Tetragonal Sc2CoAg from first principles

Sc2CoAg was modelled from Sc2NiAg (P4/mmm) by replacing Ni by Co.

Method
Structure relaxed by r2SCAN in our DFT code. Relaxed separately: the hybrid HSE06 (our DFT code), PBEsol (our DFT code) and the machine-learned potential PET-OMat-S.

Computing times, on virtual CPUs of a shared Intel Xeon server
Method | k-points | One run
r2SCAN (our DFT code) | 11×11×5 | 3.7 min on 2 CPUs
r2SCAN (VASP) | 11×11×5 | not given
PBEsol (our DFT code) | 11×11×5 | 3 min on 1 CPU
r2SCAN+SOC (VASP) | 11×11×5 | not given
HSE06 (our DFT code) | 9×9×4 | 2.7 min on 8 CPUs
HSE12s (our DFT code) | 9×9×4 | 2.5 min on 8 CPUs
PET-OMat-S | n/a | 1 s on 1 CPU
PBEsol+DMFT (w2dynamics) | 18×18×8 | not given
One run is the wall time to compute the 4-atom cell from scratch, at fixed geometry with those k-points, plus any analysis of its bands, orbitals and charges, which differs between methods. DMFT's k-points and times are for primitive cells, which can have fewer atoms, and one run covers its bands and all the iterations of its loop.

r2SCAN tends to overstate a metal's moments. HSE06 tends to make a metal's bands too wide and its moments too large, so a GGA is often nearer to measurement. The density of states is a broadened average over interpolated bands, and can be 20% or more from the value at the Fermi level itself. Bulk Sc2CoAg was computed with parallel spins. At its relaxed geometry under PBEsol, one antiparallel start ends within 15 meV per magnetic atom, so the true order is left open. That test may not hold for r2SCAN, which finds much larger moments.

Properties
Formation energy (eV/atom): r2SCAN gives −0.336, HSE06 gives −0.430, PBEsol gives −0.349, PET-OMat-S gives −0.342
Spin moment per atom (μB): r2SCAN gives 0.17, HSE06 gives 0.27, PBEsol gives 0.09
Volume per atom (Å³): r2SCAN gives 17.79, HSE06 gives 18.41, PBEsol gives 16.96, PET-OMat-S gives 17.87
Bulk modulus (GPa): HSE06 gives 83, PET-OMat-S gives 83
Density of states at E_F (states/eV per atom): r2SCAN gives 0.59, HSE06 gives 0.47, PBEsol gives 0.71
Shear modulus (GPa): PET-OMat-S gives 37
Debye temperature from elasticity (K): PET-OMat-S gives 318

It has no band gap in r2SCAN. It has none in HSE06 or HSE12s either. With 15×15×7 k-points in place of 11×11×5, r2SCAN gives a spin moment per atom of 0.13 μB. Dynamical mean-field theory (PBEsol+DMFT in w2dynamics; U = 7.3 eV and J = 0.88 eV on Co d) describes the paramagnet at 600 K. Such results depend on U and J. The paramagnet is a Fermi liquid. It has a mass enhancement of 1.4 and no large unscreened d moment.

Stability
At 0 K, PBEsol finds no imaginary vibration at the zone centre.

Structure
The crystal is tetragonal (P4/mmm). Its primitive cell in POSCAR format:
Sc2CoAg
1.0
3.2217 0 0
0 3.2217 0
0 0 6.8544
Sc Co Ag
2 1 1
Direct
0 0 0.2208
0 0 0.7792
0.5 0.5 0
0.5 0.5 0.5